Relaxed structures: Na3AlGeSe

One point defect at a time was put into Na3AlGeSe: Na vacancy (6-fold site); Al vacancy; Se interstitial. The perfect cell has 24 atoms. Its lattice was held, and the atoms relaxed.

Na3AlGeSe (Cc), relaxed in PBEsol (GPAW):
{"group": "Cc", "cell": {"a": 9.338, "b": 13.759, "c": 6.122, "beta": 130.96}, "sites": [["Al", "4a", 0.2172, 0.5, 0.2172], ["Ge", "4a", 0.0439, 0.3869, 0.2938], ["Na", "4a", 0.0791, 0.3051, 0.8291], ["Na", "4a", 0.2596, 0, 0.7596], ["Na", "4a", 0.4425, 0.3174, 0.6924], ["Se", "4a", 0.4577, 0.4037, 0.2078]]}

A neutral Na vacancy (6-fold site) in Na3AlGeSe (Cc), 24-atom cell, spin-polarized, relaxed in PBEsol (GPAW):
23
Lattice="-3.0608 -6.8794 3.5256 -3.0608 6.8794 3.5256 -6.1216 0 -7.0512" pbc="T T T"
Na -6.101 -0.006 -5.214
Na -7.938 4.225 -4.064
Na -7.686 -2.667 -3.11
Ge -4.591 -1.655 -3.055
Ge -7.52 1.515 -3.143
Al -9.204 0.01 -2.008
Al -3.063 0.029 -1.957
Al -6.089 -0.046 -1.862
Se -10.706 1.294 -0.354
Se -7.66 -1.343 -0.349
Se -1.528 -1.157 -0.326
Se -4.588 1.377 -0.289
Na -7.723 2.442 -0.329
Na -4.236 -2.533 -0.145
Ge -4.721 -5.346 0.187
Na -7.641 -4.167 0.529
Na -4.58 4.186 0.652
Na -9.212 -0.177 1.793
Na -6.131 0.018 1.788
Na -3.079 0.221 1.88
Na -4.556 -4.357 3.014
Ge -4.603 -1.54 3.778
Al -6.112 0.108 4.956

A neutral Al vacancy in Na3AlGeSe (Cc), 24-atom cell, spin-polarized, relaxed in PBEsol (GPAW):
23
Lattice="-3.0608 -6.8794 3.5256 -3.0608 6.8794 3.5256 -6.1216 0 -7.0512" pbc="T T T"
Na -6.119 0.049 -5.403
Na -8.11 4.387 -4.04
Na -7.545 -2.282 -3.362
Ge -7.742 1.462 -3.176
Ge -4.455 -1.443 -3.121
Al -6.072 0.044 -1.983
Al -2.867 -0.215 -1.587
Al -9.354 0.17 -1.639
Na -4.404 -3.144 -0.659
Na -7.674 2.744 -0.567
Se -7.714 -1.39 -0.46
Se -4.441 1.497 -0.454
Se -10.409 1.723 0.108
Na -7.943 -4.267 0.187
Se -1.876 -1.731 0.175
Na -4.535 4.326 0.577
Na -6.066 -0.047 1.398
Na -9.059 -0.041 1.893
Na -3.173 0.125 1.876
Na -4.42 -4.207 2.96
Ge -5.053 -0.871 3.974
Ge -7.117 0.713 4.033
Na -4.652 2.395 4.209

A neutral Se interstitial in Na3AlGeSe (Cc), 24-atom cell, relaxed in PBEsol (GPAW):
25
Lattice="-3.0608 -6.8794 3.5256 -3.0608 6.8794 3.5256 -6.1216 0 -7.0512" pbc="T T T"
Na -6.498 -0.151 -5.305
Ge -4.567 -1.547 -3.493
Na -7.621 4.452 -3.522
Na -7.507 -2.754 -3.085
Ge -7.668 1.635 -2.977
Al -2.909 -0.011 -2.382
Al -6.041 -0.039 -2.134
Al -9.145 -0.036 -1.911
Na -4.325 -2.479 -0.656
Se -4.386 1.37 -0.705
Se -7.494 -1.458 -0.421
Se -10.803 1.216 -0.36
Na -7.483 2.366 -0.106
Na -7.648 -4.372 0.08
Na -4.555 4.215 0.117
Na -5.779 -0.351 1.58
Na -9.141 -0.081 1.566
Na -3.12 1.162 1.791
Se -3.212 -1.696 1.96
Na -4.481 -4.306 2.514
Se -4.391 5.555 2.711
Ge -7.469 1.481 3.289
Ge -4.507 -1.878 4.119
Na -4.6 2.978 4.313
Al -6.04 0.037 4.699
